Relaxed structures: Sr3Bi2

The crystal structure of Sr3Bi2 was changed from R-3 to R-3c or P-3m1. The composition was held, and the atoms and the lattice relaxed within each structure's symmetry.

Sr3Bi2 (R-3), relaxed in PBEsol:
{"group": "R-3", "cell": {"a": 9.841, "c": 20.874}, "sites": [["Bi", "18f", 0.0124, 0.3784, 0.5796], ["Sr", "3a", 0, 0, 0], ["Sr", "6c", 0, 0, 0.1808], ["Sr", "18f", 0.0055, 0.2837, 0.4108]]}

Sr3Bi2 (R-3), relaxed in HSEsol:
{"group": "R-3", "cell": {"a": 9.836, "c": 20.97}, "sites": [["Bi", "18f", 0.0125, 0.3776, 0.5799], ["Sr", "3a", 0, 0, 0], ["Sr", "6c", 0, 0, 0.1803], ["Sr", "18f", 0.0059, 0.2854, 0.4107]]}

Sr3Bi2 (R-3c), relaxed in HSEsol:
{"group": "R-3c", "cell": {"a": 8.481, "c": 21.636}, "sites": [["Bi", "12c", 0, 0, 0.1418], ["Sr", "18e", 0, 0.2879, 0.25]]}

Sr3Bi2 (P-3m1), relaxed in r2SCAN:
{"group": "P-3m1", "cell": {"a": 5.636, "c": 7.428}, "sites": [["Bi", "2d", "1/3", "2/3", 0.7857], ["Sr", "1a", 0, 0, 0], ["Sr", "2d", "1/3", "2/3", 0.3195]]}

Sr3Bi2 (P-3m1), relaxed in HSEsol:
{"group": "P-3m1", "cell": {"a": 5.612, "c": 7.2}, "sites": [["Bi", "2d", "1/3", "2/3", 0.7895], ["Sr", "1a", 0, 0, 0], ["Sr", "2d", "1/3", "2/3", 0.3149]]}
